Crystal record: Ti3Au2Ga (P4/mmm)

Ti3Au2Ga was derived from Ti3Pt2Ga (P4/mmm) by replacing Pt by Au.

How was it computed?
The geometry is from r2SCAN (500 eV cutoff) under symmetry constraints. Values from the hybrid HSE06 follow a separate relaxation.

Computing times, on virtual CPUs of a shared AMD EPYC server
Method | k-points | One run
r2SCAN | 13×13×3 | 43 s on 1 CPU
r2SCAN+SOC | 13×13×3 | 76 s on 1 CPU
HSE06 | 11×11×3 | 36 s on 4 CPUs
One run is the wall time to compute the 6-atom cell from scratch, at fixed geometry with those k-points, plus any analysis of its bands, orbitals and charges, which differs between methods.

The plasma energy is the unscreened one, from the bands' slopes on the Fermi surface, which was sampled on a fine grid of its own, and not on the k-mesh. It is not the plasmon's energy, which is shifted by transitions between bands. Among metals that have been measured, Drude fits to optical data mostly come within 10% of such values for simple and noble metals. They are up to about 40% lower for transition metals and their compounds, and lower still for strongly correlated ones. The mean over directions is a root mean square, and can be far from the value in any one direction: here the values in the basal plane and along c differ by a factor of up to 1.8. Spin-orbit coupling can matter with Au: in tests on metals with 5d elements, it lowered the plasma energy by 5% typically and 17% at most. The resistivity is only the part that phonons cause in a perfect, ordered crystal, by the Boltzmann equation with harmonic phonons and no thermal expansion. In tests, half of 74 compounds measured 1.1 to 2 times r2SCAN's value, or 1.2 to 2.1 times PBEsol's, in part from their defects. A quarter measured more, carbides often several times as much, and a few about a third less than was computed. Spin-orbit coupling is left out, and can matter with Au: in tests with Ta, W, Re, Ir and Pt, leaving it out put the resistivity 4 to 36% low. The mean over directions is the inverse of the mean conductivity, and is near a polycrystal's value. HSE06 tends to make a metal's bands too wide and its moments too large, so a GGA is often nearer to measurement.

Where are the atoms?
The crystal is tetragonal (P4/mmm). Its primitive cell in JSON:
{"lattice_angstrom": [[2.8699, 0.0, 0.0], [0.0, 2.8699, 0.0], [0.0, 0.0, 11.8431]], "species": ["Ti", "Ti", "Ti", "Ga", "Au", "Au"], "fractional": [[0.0, 0.0, 0.0], [0.0, 0.0, 0.3408], [0.0, 0.0, 0.6592], [0.5, 0.5, 0.5], [0.5, 0.5, 0.1686], [0.5, 0.5, 0.8314]]}

What does the calculation predict?
Property | Method and value
Formation energy (eV/atom) | r2SCAN gives −0.447, HSE06 gives −0.378
Volume per atom (Å³) | r2SCAN gives 16.26, HSE06 gives 16.28
Resistivity from phonons at 300 K (mean over directions), in μΩ cm | r2SCAN gives 28.2
Drude plasma energy (mean over directions), in eV | r2SCAN gives 5.05

It has no band gap in r2SCAN, and the states at the Fermi level are mainly Ti d. It has none in HSE06 either.

What is known of its stability?
At 0 K, r2SCAN finds no imaginary vibration in a supercell of 300 atoms.